Relaxed structures: WP

The crystal structure of WP was changed from WC type to wurtzite or rocksalt. The composition was held, and the atoms and the lattice relaxed within each structure's symmetry.

WP (P63/mmc), unstable to distortion according to a learned potential, relaxed in PBE (VASP):
{"group": "P6_3/mmc", "cell": {"a": 4.093, "c": 4.949}, "sites": [["P", "2c", "1/3", "2/3", 0.25], ["W", "2d", "1/3", "2/3", 0.75]]}

WP (Fm-3m), unstable to distortion according to a learned potential, relaxed in PBE (VASP):
{"group": "Fm-3m", "cell": {"a": 4.966}, "sites": [["P", "4b", 0, 0, 0.5], ["W", "4a", 0, 0, 0]]}
